Relaxed structures: LiNiO6Cl

Biaxial strain was applied to LiNiO6Cl in the (11-20) plane. Positive strain is tensile. Indices refer to the conventional cell of the ordered crystal (P312). The atoms and the rest of the lattice relaxed, so that the only stress is the imposed one.

LiNiO6Cl (P312), -1% biaxial strain in the (11-20) plane, relaxed in PBE (VASP):
{"group": "C2", "cell": {"a": 4.701, "b": 8.03, "c": 4.677, "beta": 90.35}, "sites": [["Cl", "2b", 0, 0.0004, 0.5], ["Li", "2a", 0, 0.3325, 0], ["Ni", "2b", 0, 0.666, 0.5], ["O", "4c", 0.1286, 0.8475, 0.2908], ["O", "4c", 0.1628, 0.142, 0.2915], ["O", "4c", 0.2071, 0.5111, 0.2898]]}

LiNiO6Cl (P312), +1% biaxial strain in the (11-20) plane, relaxed in PBE (VASP):
{"group": "C2", "cell": {"a": 4.666, "b": 8.192, "c": 4.771, "beta": 90.57}, "sites": [["Cl", "2b", 0, 0.0004, 0.5], ["Li", "2a", 0, 0.6651, 0], ["Ni", "2b", 0, 0.3328, 0.5], ["O", "4c", 0.131, 0.152, 0.7056], ["O", "4c", 0.1652, 0.8605, 0.7063], ["O", "4c", 0.2077, 0.4884, 0.7046]]}

LiNiO6Cl (P312), +2% biaxial strain in the (11-20) plane, relaxed in PBE (VASP):
{"group": "C2", "cell": {"a": 4.649, "b": 8.273, "c": 4.819, "beta": 91.4}, "sites": [["Cl", "2b", 0, 0.0009, 0.5], ["Li", "2a", 0, 0.662, 0], ["Ni", "2b", 0, 0.3324, 0.5], ["O", "4c", 0.1335, 0.1521, 0.7039], ["O", "4c", 0.1678, 0.862, 0.7051], ["O", "4c", 0.2093, 0.4883, 0.7019]]}

LiNiO6Cl (P312), +2% biaxial strain in the (11-20) plane, other dimensions held, relaxed in PBE (VASP):
{"group": "C2", "cell": {"a": 4.683, "b": 8.273, "c": 4.818, "beta": 90.0}, "sites": [["Cl", "2b", 0, 0.0008, 0.5], ["Li", "2a", 0, 0.6635, 0], ["Ni", "2b", 0, 0.3326, 0.5], ["O", "4c", 0.1279, 0.1519, 0.7036], ["O", "4c", 0.1633, 0.8617, 0.7045], ["O", "4c", 0.2058, 0.488, 0.7024]]}
